Relaxed structures: BiSb5Se3Te6

In BiSb5Se3Te6, one Sb atom in 10 (site 5 of 5) was replaced by Si, Zn or Cd. All runs used one cell of 30 atoms, in which the atoms and the lattice relaxed.

BiSb5Se3Te6 (P1), relaxed in r2SCAN+rVV10 (our DFT code):
30
Lattice="0.0041 8.4302 -0.0032 -4.8731 -0.006 10.1928 10.9696 2.1129 0.0009" pbc="T T T"
Te 6.1 2.109 1.579
Te 2.445 4.215 1.57
Te 9.738 4.218 1.582
Te 6.102 6.324 1.578
Te 2.447 8.43 1.569
Te 9.74 8.433 1.581
Sb 3.67 2.106 3.297
Sb 0.005 4.212 3.296
Sb 7.307 4.215 3.299
Sb 3.672 6.321 3.296
Sb 0.007 8.428 3.294
Sb 7.309 8.43 3.297
Se 1.228 2.106 5.077
Se 8.534 2.11 5.072
Se 4.874 4.216 5.085
Se 1.23 6.321 5.076
Se 8.536 6.325 5.071
Se 4.876 8.431 5.083
Bi -1.208 2.105 6.898
Sb 6.072 2.11 6.893
Sb 2.442 4.216 6.882
Bi -1.205 6.32 6.896
Sb 6.074 6.325 6.892
Sb 2.444 8.431 6.88
Te -3.729 2.104 8.639
Te 3.66 2.108 8.598
Te -3.727 6.319 8.637
Te 3.662 6.323 8.597
Te 0.086 4.212 8.674
Te 0.088 8.427 8.672

BiSb5Se3Te6 (P1), relaxed in rVV10 (our DFT code):
30
Lattice="0.0031 8.634 -0.0007 -4.9851 -0.0026 10.0727 11.2191 2.1625 0.0004" pbc="T T T"
Te 2.495 4.319 1.449
Te 2.497 8.636 1.449
Te 6.239 2.161 1.464
Te 9.958 4.321 1.465
Te 6.241 6.478 1.463
Te 9.96 8.638 1.465
Sb 3.749 2.16 3.199
Sb 0.004 4.317 3.199
Sb 7.468 4.318 3.205
Sb 3.751 6.477 3.199
Sb 0.005 8.634 3.199
Sb 7.47 8.635 3.204
Se 1.259 2.158 5.019
Se 8.722 2.161 5.018
Se 4.982 4.318 5.025
Se 1.261 6.475 5.018
Se 8.724 6.478 5.017
Se 4.984 8.635 5.025
Bi -1.237 2.156 6.865
Sb 6.216 2.161 6.872
Sb 2.502 4.318 6.864
Bi -1.235 6.473 6.865
Sb 6.218 6.478 6.871
Sb 2.504 8.635 6.864
Te -3.801 2.156 8.635
Te 3.744 2.159 8.603
Te -3.799 6.473 8.635
Te 3.745 6.476 8.603
Te 0.074 4.314 8.665
Te 0.076 8.631 8.664

BiSb5Se3Te6 (P1), relaxed in LDA (CP2K):
30
Lattice="0.0045 8.4018 -0.0042 -4.8457 -0.0076 9.7543 10.9176 2.1063 0.0052" pbc="T T T"
Te 6.077 2.101 1.399
Te 2.43 4.2 1.387
Te 9.697 4.203 1.41
Te 6.079 6.302 1.397
Te 2.432 8.401 1.385
Te 9.699 8.404 1.408
Sb 3.651 2.1 3.11
Sb 0.007 4.198 3.121
Sb 7.274 4.201 3.12
Sb 3.653 6.301 3.108
Sb 0.009 8.399 3.119
Sb 7.277 8.402 3.118
Se 1.237 2.099 4.857
Se 8.48 2.102 4.857
Se 4.851 4.201 4.872
Se 1.24 6.3 4.855
Se 8.482 6.303 4.855
Se 4.853 8.402 4.87
Sb 6.053 2.102 6.633
Sb 2.441 4.2 6.626
Sb 6.055 6.303 6.631
Sb 2.443 8.401 6.624
Bi -1.204 2.096 6.652
Bi -1.202 6.297 6.65
Te 3.645 2.101 8.347
Te 3.647 6.302 8.345
Te -3.698 2.097 8.378
Te 0.074 4.197 8.412
Te -3.696 6.298 8.376
Te 0.076 8.398 8.41

Si substituting for Sb (site 5 of 5) in BiSb5Se3Te6 (P1), 1 in 10, relaxed in r2SCAN+rVV10 (our DFT code):
30
Lattice="0.0095 8.3821 0.0027 -4.8327 -0.0025 10.1564 10.8654 2.1079 -0.0045" pbc="T T T"
Te 6.07 2.124 1.549
Te 6.044 6.29 1.538
Te 2.411 8.391 1.521
Te 2.212 4.198 1.662
Te 9.747 4.367 1.691
Te 9.764 8.237 1.691
Sb 3.596 2.124 3.245
Sb 3.599 6.273 3.247
Sb 7.277 4.225 3.267
Sb 0.002 8.386 3.269
Sb 7.28 8.383 3.258
Si -0.003 4.205 3.425
Se 1.138 2.242 4.984
Se -2.207 4.188 4.969
Se 1.147 6.124 4.975
Se 4.793 4.202 5.066
Se 4.818 8.384 5.079
Se 8.465 10.485 5.056
Sb 6.005 2.094 6.844
Sb 2.391 4.189 6.806
Sb 6.036 6.3 6.812
Sb 2.423 8.411 6.834
Bi -1.201 2.091 6.917
Bi -1.181 6.283 6.907
Te 3.647 6.307 8.511
Te -3.725 2.089 8.626
Te 3.615 2.075 8.568
Te -3.705 6.275 8.615
Te 0.076 4.188 8.699
Te 0.107 8.374 8.691

Si substituting for Sb (site 5 of 5) in BiSb5Se3Te6 (P1), 1 in 10, relaxed in rVV10 (our DFT code):
30
Lattice="0.005 8.5662 -0.0096 -4.9443 -0.0147 10.1238 11.1101 2.148 -0.0099" pbc="T T T"
Te 2.477 8.566 1.446
Te 6.206 2.155 1.458
Te 2.295 4.28 1.532
Te 9.95 4.418 1.537
Te 6.159 6.412 1.454
Te 9.96 8.442 1.526
Si -0.017 4.288 3.055
Sb 3.691 2.147 3.209
Sb 7.422 4.305 3.212
Sb 3.689 6.415 3.216
Sb 7.423 8.55 3.192
Sb 0.039 8.573 3.244
Se 1.238 2.137 5.021
Se -2.452 4.282 5.039
Se 4.933 4.286 5.042
Se 1.235 6.408 5.04
Se 4.943 8.559 5.006
Se 8.63 10.699 5.016
Sb 2.435 8.553 6.816
Bi -1.228 2.139 6.869
Sb 6.137 2.134 6.917
Sb 2.469 4.279 6.944
Bi -1.229 6.408 6.871
Sb 6.172 6.415 6.854
Te 3.699 6.418 8.63
Te -3.763 2.131 8.668
Te 3.712 2.132 8.671
Te 0.035 4.269 8.725
Te -3.77 6.413 8.67
Te 0.076 8.561 8.68

Si substituting for Sb (site 5 of 5) in BiSb5Se3Te6 (P1), 1 in 10, relaxed in LDA (CP2K):
30
Lattice="0.0115 8.3315 0.0033 -4.7968 -0.0028 9.7845 10.8039 2.0978 0.0048" pbc="T T T"
Te 6.04 2.11 1.402
Te 6.017 6.257 1.39
Te 2.4 8.342 1.369
Te 2.188 4.174 1.511
Te 9.703 4.363 1.546
Te 9.721 8.181 1.548
Sb 3.579 2.108 3.099
Sb 7.237 4.202 3.128
Sb 3.583 6.24 3.101
Sb 0.013 8.336 3.127
Sb 7.244 8.334 3.117
Si 0.005 4.175 3.266
Se 1.146 2.222 4.799
Se -2.22 4.161 4.794
Se 1.161 6.105 4.8
Se 8.4 2.093 4.871
Se 4.776 4.181 4.886
Se 4.799 8.335 4.883
Sb 5.98 2.082 6.621
Sb 2.395 4.163 6.63
Sb 6.022 6.26 6.592
Sb 2.405 8.355 6.599
Bi -1.191 2.079 6.698
Bi -1.173 6.246 6.693
Te 3.63 6.27 8.308
Te -3.686 2.07 8.397
Te 3.614 2.059 8.368
Te -3.669 6.242 8.389
Te 0.053 4.162 8.49
Te 0.102 8.326 8.465

Zn substituting for Sb (site 5 of 5) in BiSb5Se3Te6 (P1), 1 in 10, relaxed in r2SCAN+rVV10 (our DFT code):
30
Lattice="0.0229 8.4006 -0.01 -4.7692 -0.025 10.1213 10.8756 2.1303 0.0625" pbc="T T T"
Te 6.057 2.136 1.616
Te 9.7 4.197 1.599
Te 6.102 6.32 1.579
Te 2.49 8.412 1.569
Te 9.688 8.475 1.584
Te 2.257 4.21 1.807
Zn -0.258 4.212 2.884
Sb 0.028 8.392 3.245
Sb 7.323 4.237 3.272
Sb 3.635 6.294 3.342
Sb 7.32 8.424 3.287
Sb 3.626 2.128 3.353
Se -1.974 4.199 4.789
Se 1.29 2.06 5.134
Se 4.868 4.204 5.12
Se 1.307 6.333 5.096
Se 4.904 8.405 5.135
Se 8.513 10.514 5.094
Bi -1.119 6.272 6.838
Sb 2.449 8.414 6.776
Bi -1.139 2.095 6.861
Sb 2.467 4.178 6.889
Sb 6.042 2.093 6.956
Sb 6.041 6.294 6.969
Te -3.632 2.072 8.636
Te 3.638 2.1 8.622
Te -3.627 6.262 8.612
Te 3.699 6.287 8.618
Te 0.146 8.383 8.64
Te 0.112 4.19 8.681

Zn substituting for Sb (site 5 of 5) in BiSb5Se3Te6 (P1), 1 in 10, relaxed in rVV10 (our DFT code):
30
Lattice="0.0176 8.5982 -0.0108 -4.8679 -0.0233 10.057 11.1269 2.1728 0.0749" pbc="T T T"
Te 6.208 2.177 1.527
Te 9.927 4.289 1.524
Te 6.246 6.459 1.496
Te 2.548 8.605 1.477
Te 9.915 8.665 1.509
Te 2.306 4.305 1.717
Zn -0.268 4.309 2.802
Sb 7.483 4.327 3.22
Sb 0.03 8.596 3.186
Sb 7.477 8.621 3.227
Sb 3.708 2.171 3.286
Sb 3.714 6.436 3.28
Se -2.026 4.295 4.765
Se 1.341 2.096 5.108
Se 4.993 4.305 5.096
Se 1.351 6.489 5.073
Se 5.027 8.597 5.103
Se 8.711 10.753 5.08
Bi -1.147 6.418 6.834
Sb 2.5 8.608 6.788
Bi -1.162 2.147 6.853
Sb 2.528 4.279 6.922
Sb 6.19 2.138 6.973
Sb 6.183 6.437 6.968
Te -3.696 6.408 8.628
Te -3.695 2.133 8.65
Te 3.733 2.147 8.667
Te 0.099 4.289 8.716
Te 3.795 6.433 8.668
Te 0.138 8.581 8.665

Zn substituting for Sb (site 5 of 5) in BiSb5Se3Te6 (P1), 1 in 10, relaxed in LDA (CP2K):
30
Lattice="0.0274 8.3508 -0.0062 -4.7525 -0.0233 9.7332 10.8313 2.1236 0.0576" pbc="T T T"
Te 6.039 2.128 1.448
Te 6.075 6.288 1.424
Te 2.471 8.367 1.402
Te 9.668 4.214 1.465
Te 9.658 8.403 1.457
Te 2.227 4.188 1.636
Zn -0.223 4.188 2.798
Sb 7.282 4.215 3.131
Sb 0.035 8.353 3.109
Sb 7.281 8.382 3.142
Sb 3.606 2.114 3.175
Sb 3.619 6.261 3.167
Se -2.016 4.173 4.627
Se 1.271 2.073 4.902
Se 4.863 4.186 4.915
Se 1.285 6.276 4.882
Se 4.885 8.357 4.923
Se 8.472 10.458 4.903
Bi -1.137 2.082 6.636
Sb 2.458 4.159 6.634
Bi -1.117 6.235 6.623
Sb 2.45 8.363 6.558
Sb 6.03 2.087 6.722
Sb 6.039 6.265 6.697
Te -3.602 2.069 8.399
Te 3.623 2.085 8.386
Te 0.118 4.164 8.439
Te -3.596 6.216 8.383
Te 3.69 6.258 8.373
Te 0.149 8.333 8.412

Cd substituting for Sb (site 5 of 5) in BiSb5Se3Te6 (P1), 1 in 10, relaxed in r2SCAN+rVV10 (our DFT code):
30
Lattice="0.0133 8.4068 -0.012 -4.8574 -0.022 10.1293 10.9167 2.119 -0.0096" pbc="T T T"
Te 6.102 6.329 1.522
Te 2.427 8.408 1.512
Te 6.057 2.1 1.551
Te 2.465 4.213 1.569
Te 9.696 4.215 1.568
Te 9.685 8.419 1.57
Sb 7.308 4.218 3.219
Sb 3.648 6.283 3.242
Sb -0.04 8.4 3.187
Sb 7.312 8.421 3.236
Sb 3.634 2.135 3.253
Cd 0.022 4.199 3.275
Se 8.481 2.115 5.041
Se 1.193 2.189 5.035
Se -2.354 4.186 5.013
Se 4.835 4.199 5.037
Se 1.215 6.207 5.016
Se 4.858 8.415 5.091
Sb 2.394 4.187 6.771
Bi -1.184 6.281 6.847
Sb 6.039 6.308 6.849
Bi -1.206 2.102 6.868
Sb 6.018 2.084 6.869
Sb 2.454 8.399 6.855
Te -3.719 2.095 8.627
Te 3.61 2.083 8.56
Te 0.101 4.196 8.641
Te -3.703 6.273 8.602
Te 3.643 6.305 8.556
Te 0.091 8.389 8.64

Cd substituting for Sb (site 5 of 5) in BiSb5Se3Te6 (P1), 1 in 10, relaxed in rVV10 (our DFT code):
30
Lattice="-0.0013 8.5827 -0.0064 -4.9966 -0.0072 10.0791 11.1813 2.1439 -0.0296" pbc="T T T"
Te 6.222 6.446 1.431
Te 2.454 8.573 1.42
Te 6.191 2.132 1.452
Te 2.5 4.294 1.465
Te 9.897 4.282 1.452
Te 9.888 8.562 1.469
Sb -0.056 8.576 3.129
Sb 3.707 2.166 3.179
Cd 0.012 4.276 3.19
Sb 7.464 4.288 3.151
Sb 3.715 6.407 3.172
Sb 7.459 8.582 3.167
Se 8.671 2.145 5.009
Se 1.204 2.234 4.993
Se -2.442 4.28 5.001
Se 4.942 4.283 5.007
Se 1.222 6.354 4.989
Se 4.951 8.588 5.051
Sb 2.442 4.283 6.785
Sb 6.183 6.44 6.844
Sb 6.159 2.129 6.871
Bi -1.253 2.154 6.87
Bi -1.24 6.425 6.854
Sb 2.487 8.58 6.857
Te 3.692 2.136 8.598
Te 3.715 6.439 8.586
Te -3.8 2.158 8.664
Te 0.089 4.293 8.673
Te -3.796 6.421 8.651
Te 0.069 8.575 8.668

Cd substituting for Sb (site 5 of 5) in BiSb5Se3Te6 (P1), 1 in 10, relaxed in LDA (CP2K):
30
Lattice="0.0181 8.3568 -0.004 -4.8364 -0.0156 9.7456 10.8768 2.1126 -0.0045" pbc="T T T"
Te 6.039 2.103 1.406
Te 2.431 4.192 1.411
Te 9.655 4.209 1.424
Te 6.075 6.301 1.384
Te 2.417 8.365 1.372
Te 9.645 8.371 1.431
Sb 3.616 2.119 3.101
Cd 0.022 4.175 3.092
Sb 7.271 4.204 3.092
Sb 3.63 6.256 3.092
Sb -0.026 8.357 3.074
Sb 7.277 8.381 3.107
Se 1.187 2.164 4.823
Se -2.343 4.165 4.82
Se 1.213 6.2 4.825
Se 8.438 2.111 4.865
Se 4.839 4.181 4.86
Se 4.843 8.37 4.884
Bi -1.194 2.09 6.646
Sb 6.01 2.088 6.649
Sb 2.41 4.169 6.568
Bi -1.183 6.247 6.638
Sb 6.049 6.276 6.608
Sb 2.449 8.358 6.608
Te 3.601 2.081 8.345
Te 3.641 6.264 8.327
Te -3.678 2.087 8.394
Te 0.108 4.172 8.418
Te -3.672 6.232 8.387
Te 0.099 8.342 8.409
